Relaxed structures: Sc5PtAu4

In Sc5PtAu4, one Sc atom in 20 (site 2 of 3) was replaced by Mg or Ti. All runs used one cell of 40 atoms, in which the atoms and the lattice relaxed.

Sc5PtAu4 (P4/mmm), relaxed in r2SCAN (doubtful: the k-mesh, or the interpolation on it, may be too coarse):
{"group": "P4/mmm", "cell": {"a": 3.351, "c": 16.956}, "sites": [["Au", "2h", 0.5, 0.5, 0.1003], ["Au", "2h", 0.5, 0.5, 0.3042], ["Pt", "1d", 0.5, 0.5, 0.5], ["Sc", "1a", 0, 0, 0], ["Sc", "2g", 0, 0, 0.2024], ["Sc", "2g", 0, 0, 0.4065]]}

Sc5PtAu4 (P4/mmm), relaxed in PBEsol (doubtful: the k-mesh, or the interpolation on it, may be too coarse):
{"group": "P4/mmm", "cell": {"a": 3.326, "c": 16.795}, "sites": [["Au", "2h", 0.5, 0.5, 0.1005], ["Au", "2h", 0.5, 0.5, 0.3042], ["Pt", "1d", 0.5, 0.5, 0.5], ["Sc", "1a", 0, 0, 0], ["Sc", "2g", 0, 0, 0.2025], ["Sc", "2g", 0, 0, 0.4064]]}

Mg substituting for Sc (site 2 of 3) in Sc5PtAu4 (P4/mmm), 1 in 20, relaxed in r2SCAN (doubtful: the k-mesh, or the interpolation on it, may be too coarse):
{"group": "I4mm", "cell": {"a": 6.706, "c": 33.733}, "sites": [["Au", "8c", 0.2433, 0.2433, 0.55], ["Au", "8c", 0.2436, 0.2436, 0.9502], ["Au", "8c", 0.2472, 0.2472, 0.652], ["Au", "8c", 0.2481, 0.2481, 0.3481], ["Mg", "2a", 0, 0, 0.101], ["Pt", "8c", 0.2485, 0.2485, 0.2497], ["Sc", "2a", 0, 0, 0.0031], ["Sc", "2a", 0, 0, 0.2017], ["Sc", "2a", 0, 0, 0.2965], ["Sc", "2a", 0, 0, 0.3997], ["Sc", "2a", 0, 0, 0.4998], ["Sc", "2a", 0, 0, 0.6016], ["Sc", "2a", 0, 0, 0.7024], ["Sc", "2a", 0, 0, 0.7963], ["Sc", "2a", 0, 0, 0.8984], ["Sc", "4b", 0, 0.5, 0.0001], ["Sc", "4b", 0, 0.5, 0.1011], ["Sc", "4b", 0, 0.5, 0.2029], ["Sc", "4b", 0, 0.5, 0.2966], ["Sc", "4b", 0, 0.5, 0.3989]]}

Mg substituting for Sc (site 2 of 3) in Sc5PtAu4 (P4/mmm), 1 in 20, relaxed in PBEsol (doubtful: the k-mesh, or the interpolation on it, may be too coarse):
{"group": "I4mm", "cell": {"a": 6.659, "c": 33.411}, "sites": [["Au", "8c", 0.2395, 0.2395, 0.9502], ["Au", "8c", 0.2404, 0.2404, 0.5499], ["Au", "8c", 0.245, 0.245, 0.3481], ["Au", "8c", 0.2482, 0.2482, 0.6521], ["Mg", "2a", 0, 0, 0.1008], ["Pt", "8c", 0.2498, 0.2498, 0.7498], ["Sc", "2a", 0, 0, 0.0039], ["Sc", "2a", 0, 0, 0.2019], ["Sc", "2a", 0, 0, 0.2962], ["Sc", "2a", 0, 0, 0.4004], ["Sc", "2a", 0, 0, 0.4987], ["Sc", "2a", 0, 0, 0.602], ["Sc", "2a", 0, 0, 0.7023], ["Sc", "2a", 0, 0, 0.7969], ["Sc", "2a", 0, 0, 0.8975], ["Sc", "4b", 0, 0.5, 0], ["Sc", "4b", 0, 0.5, 0.1011], ["Sc", "4b", 0, 0.5, 0.2029], ["Sc", "4b", 0, 0.5, 0.2968], ["Sc", "4b", 0, 0.5, 0.399]]}

Ti substituting for Sc (site 2 of 3) in Sc5PtAu4 (P4/mmm), 1 in 20, relaxed in r2SCAN (doubtful: the k-mesh, or the interpolation on it, may be too coarse):
{"group": "I4mm", "cell": {"a": 6.713, "c": 33.601}, "sites": [["Au", "8c", 0.2262, 0.2262, 0.0517], ["Au", "8c", 0.2363, 0.2363, 0.4505], ["Au", "8c", 0.2438, 0.2438, 0.8483], ["Au", "8c", 0.249, 0.249, 0.6501], ["Pt", "8c", 0.247, 0.247, 0.2495], ["Sc", "2a", 0, 0, 0.2022], ["Sc", "2a", 0, 0, 0.2972], ["Sc", "2a", 0, 0, 0.3971], ["Sc", "2a", 0, 0, 0.505], ["Sc", "2a", 0, 0, 0.5991], ["Sc", "2a", 0, 0, 0.7021], ["Sc", "2a", 0, 0, 0.7954], ["Sc", "2a", 0, 0, 0.9002], ["Sc", "2a", 0, 0, 0.9962], ["Sc", "4b", 0, 0.5, 0.0014], ["Sc", "4b", 0, 0.5, 0.1005], ["Sc", "4b", 0, 0.5, 0.2026], ["Sc", "4b", 0, 0.5, 0.2967], ["Sc", "4b", 0, 0.5, 0.3997], ["Ti", "2a", 0, 0, 0.1034]]}

Ti substituting for Sc (site 2 of 3) in Sc5PtAu4 (P4/mmm), 1 in 20, relaxed in PBEsol (doubtful: the k-mesh, or the interpolation on it, may be too coarse):
{"group": "I4mm", "cell": {"a": 6.659, "c": 33.315}, "sites": [["Au", "8c", 0.2267, 0.2267, 0.0515], ["Au", "8c", 0.2353, 0.2353, 0.4505], ["Au", "8c", 0.2429, 0.2429, 0.8482], ["Au", "8c", 0.2479, 0.2479, 0.6503], ["Pt", "8c", 0.2466, 0.2466, 0.2495], ["Sc", "2a", 0, 0, 0.2019], ["Sc", "2a", 0, 0, 0.2972], ["Sc", "2a", 0, 0, 0.3967], ["Sc", "2a", 0, 0, 0.5052], ["Sc", "2a", 0, 0, 0.599], ["Sc", "2a", 0, 0, 0.7023], ["Sc", "2a", 0, 0, 0.7954], ["Sc", "2a", 0, 0, 0.9004], ["Sc", "2a", 0, 0, 0.9959], ["Sc", "4b", 0, 0.5, 0.0013], ["Sc", "4b", 0, 0.5, 0.1006], ["Sc", "4b", 0, 0.5, 0.2025], ["Sc", "4b", 0, 0.5, 0.2967], ["Sc", "4b", 0, 0.5, 0.3997], ["Ti", "2a", 0, 0, 0.1039]]}
